Relaxed structures: Ca2Pd2Bi

Films of Ca2Pd2Bi with (100) faces were cut to different thicknesses. Each has the bulk's composition, and bare surfaces. Indices refer to the conventional cell of the ordered crystal (C2/c). The in-plane lattice was held at the bulk's, and all atoms relaxed.

Ca2Pd2Bi (C2/c), relaxed in PBEsol:
{"group": "C2/c", "cell": {"a": 10.023, "b": 5.641, "c": 8.313, "beta": 104.19}, "sites": [["Bi", "4e", 0, 0.3145, 0.75], ["Ca", "8f", 0.1508, 0.1573, 0.1512], ["Pd", "8f", 0.1339, 0.3705, 0.4902]]}

The (100) surface of Ca2Pd2Bi (C2/c), 4.9 Å film, relaxed in r2SCAN:
10
Lattice="5.6809 0 0 0 8.3749 0 0 0 15.9297" pbc="T T F"
Ca 1.881 2.089 6.472
Ca 3.8 6.276 6.472
Pd 4.698 3.409 6.848
Pd 0.983 7.597 6.848
Bi 4.707 0.856 7.965
Bi 0.974 5.043 7.965
Pd 0.983 2.49 9.081
Pd 4.698 6.678 9.081
Ca 3.8 3.81 9.457
Ca 1.881 7.998 9.457

The (100) surface of Ca2Pd2Bi (C2/c), 4.9 Å film, relaxed in PBEsol:
10
Lattice="5.6411 0 0 0 8.3127 0 0 0 15.9297" pbc="T T F"
Ca 1.868 2.072 6.473
Ca 3.774 6.228 6.473
Pd 4.651 3.387 6.871
Pd 0.99 7.544 6.871
Bi 4.673 0.85 7.965
Bi 0.968 5.006 7.965
Pd 0.99 2.468 9.059
Pd 4.651 6.625 9.059
Ca 3.774 3.783 9.457
Ca 1.868 7.94 9.457

The (100) surface of Ca2Pd2Bi (C2/c), 9.7 Å film, relaxed in r2SCAN:
20
Lattice="5.6809 0 0 0 8.3749 0 0 0 20.7881" pbc="T T F"
Ca 1.68 2.234 6.53
Ca 4.001 6.422 6.53
Pd 4.834 3.621 7
Pd 0.847 7.809 7
Bi 4.432 1.026 7.654
Bi 1.249 5.214 7.654
Pd 0.672 2.551 9.31
Pd 5.009 6.738 9.31
Ca 3.617 3.881 9.552
Ca 2.064 8.069 9.552
Ca 4.904 0.78 11.236
Ca 0.777 4.968 11.236
Pd 2.169 2.111 11.478
Pd 3.512 6.298 11.478
Bi 4.089 3.635 13.134
Bi 1.592 7.822 13.134
Pd 3.687 1.04 13.788
Pd 1.994 5.228 13.788
Ca 1.16 2.427 14.258
Ca 4.521 6.615 14.258

The (100) surface of Ca2Pd2Bi (C2/c), 9.7 Å film, relaxed in PBEsol:
20
Lattice="5.6411 0 0 0 8.3127 0 0 0 20.7881" pbc="T T F"
Ca 1.706 2.178 6.566
Ca 3.935 6.334 6.566
Pd 4.765 3.539 7.006
Pd 0.876 7.695 7.006
Bi 4.448 0.963 7.734
Bi 1.193 5.12 7.734
Pd 0.687 2.545 9.304
Pd 4.954 6.701 9.304
Ca 3.609 3.845 9.552
Ca 2.032 8.002 9.552
Ca 4.853 0.782 11.236
Ca 0.789 4.938 11.236
Pd 2.133 2.082 11.485
Pd 3.508 6.239 11.485
Bi 4.014 3.664 13.054
Bi 1.628 7.82 13.054
Pd 3.696 1.088 13.782
Pd 1.945 5.245 13.782
Ca 1.114 2.449 14.223
Ca 4.527 6.606 14.223

The (100) surface of Ca2Pd2Bi (C2/c), 14.6 Å film, relaxed in r2SCAN:
30
Lattice="5.6809 0 0 0 8.3749 0 0 0 25.6465" pbc="T T F"
Ca 1.729 2.183 6.495
Ca 3.952 6.371 6.495
Pd 4.835 3.545 6.883
Pd 0.846 7.732 6.883
Bi 4.498 0.974 7.673
Bi 1.183 5.162 7.673
Pd 0.706 2.537 9.288
Pd 4.975 6.724 9.288
Ca 3.674 3.884 9.436
Ca 2.007 8.071 9.436
Ca 4.806 0.824 11.283
Ca 0.875 5.011 11.283
Pd 2.122 2.119 11.524
Pd 3.559 6.307 11.524
Bi 3.909 3.806 12.823
Bi 1.772 7.993 12.823
Pd 3.559 1.305 14.123
Pd 2.122 5.492 14.123
Ca 0.875 2.6 14.364
Ca 4.806 6.788 14.364
Ca 3.674 3.727 16.21
Ca 2.007 7.915 16.21
Pd 4.975 0.887 16.358
Pd 0.706 5.074 16.358
Bi 1.183 2.449 17.973
Bi 4.498 6.637 17.973
Pd 4.835 4.067 18.764
Pd 0.846 8.254 18.764
Ca 3.952 1.24 19.151
Ca 1.729 5.428 19.151

The (100) surface of Ca2Pd2Bi (C2/c), 14.6 Å film, relaxed in PBEsol:
30
Lattice="5.6411 0 0 0 8.3127 0 0 0 25.6465" pbc="T T F"
Ca 1.747 2.15 6.558
Ca 3.894 6.306 6.558
Pd 4.772 3.489 6.928
Pd 0.869 7.645 6.928
Bi 4.506 0.938 7.771
Bi 1.136 5.095 7.771
Pd 0.717 2.54 9.313
Pd 4.924 6.696 9.313
Ca 3.654 3.856 9.473
Ca 1.987 8.013 9.473
Ca 4.771 0.821 11.305
Ca 0.871 4.978 11.305
Pd 2.097 2.103 11.542
Pd 3.544 6.26 11.542
Bi 3.88 3.777 12.823
Bi 1.761 7.934 12.823
Pd 3.544 1.295 14.104
Pd 2.097 5.451 14.104
Ca 0.871 2.577 14.342
Ca 4.771 6.733 14.342
Ca 3.654 3.698 16.173
Ca 1.987 7.855 16.173
Pd 4.924 0.859 16.334
Pd 0.717 5.015 16.334
Bi 1.136 2.46 17.875
Bi 4.506 6.616 17.875
Pd 4.772 4.066 18.718
Pd 0.869 8.222 18.718
Ca 3.894 1.248 19.088
Ca 1.747 5.405 19.088

The (100) surface of Ca2Pd2Bi (C2/c), 19.4 Å film, relaxed in r2SCAN:
40
Lattice="5.6809 0 0 0 8.3749 0 0 0 30.5049" pbc="T T F"
Ca 1.726 2.203 6.463
Ca 3.955 6.39 6.463
Pd 4.832 3.565 6.856
Pd 0.849 7.752 6.856
Bi 4.494 0.992 7.643
Bi 1.187 5.179 7.643
Pd 0.699 2.555 9.255
Pd 4.982 6.743 9.255
Ca 3.672 3.9 9.41
Ca 2.009 8.087 9.41
Ca 4.811 0.838 11.257
Ca 0.87 5.026 11.257
Pd 2.12 2.127 11.48
Pd 3.561 6.314 11.48
Bi 3.895 3.813 12.809
Bi 1.786 8.001 12.809
Pd 3.584 1.304 14.106
Pd 2.097 5.491 14.106
Ca 0.901 2.611 14.273
Ca 4.78 6.799 14.273
Ca 3.741 3.762 16.232
Ca 1.94 7.95 16.232
Pd 4.937 0.882 16.399
Pd 0.744 5.07 16.399
Bi 1.055 2.56 17.696
Bi 4.626 6.747 17.696
Pd 0.72 0.059 19.025
Pd 4.961 4.246 19.025
Ca 3.71 1.348 19.248
Ca 1.971 5.535 19.248
Ca 0.832 2.474 21.094
Ca 4.849 6.661 21.094
Pd 3.54 3.818 21.25
Pd 2.141 8.006 21.25
Bi 4.027 1.194 22.862
Bi 1.654 5.381 22.862
Pd 1.992 2.809 23.649
Pd 3.689 6.996 23.649
Ca 4.567 4.171 24.042
Ca 1.114 8.358 24.042

The (100) surface of Ca2Pd2Bi (C2/c), 19.4 Å film, relaxed in PBEsol:
40
Lattice="5.6411 0 0 0 8.3127 0 0 0 30.5049" pbc="T T F"
Ca 1.744 2.172 6.56
Ca 3.897 6.329 6.56
Pd 4.774 3.513 6.936
Pd 0.867 7.67 6.936
Bi 4.498 0.961 7.772
Bi 1.143 5.117 7.772
Pd 0.712 2.557 9.311
Pd 4.93 6.713 9.311
Ca 3.652 3.874 9.479
Ca 1.989 8.031 9.479
Ca 4.776 0.841 11.31
Ca 0.866 4.997 11.31
Pd 2.1 2.116 11.533
Pd 3.542 6.272 11.533
Bi 3.868 3.794 12.835
Bi 1.773 7.95 12.835
Pd 3.565 1.305 14.118
Pd 2.076 5.461 14.118
Ca 0.89 2.595 14.288
Ca 4.751 6.751 14.288
Ca 3.71 3.731 16.217
Ca 1.931 7.887 16.217
Pd 4.897 0.865 16.387
Pd 0.744 5.021 16.387
Bi 1.047 2.532 17.67
Bi 4.594 6.688 17.67
Pd 0.721 0.054 18.972
Pd 4.92 4.21 18.972
Ca 3.686 1.329 19.195
Ca 1.955 5.485 19.195
Ca 0.831 2.452 21.026
Ca 4.81 6.608 21.026
Pd 3.532 3.77 21.194
Pd 2.109 7.926 21.194
Bi 3.964 1.209 22.732
Bi 1.677 5.365 22.732
Pd 1.954 2.813 23.569
Pd 3.688 6.969 23.569
Ca 4.564 4.154 23.945
Ca 1.077 8.31 23.945
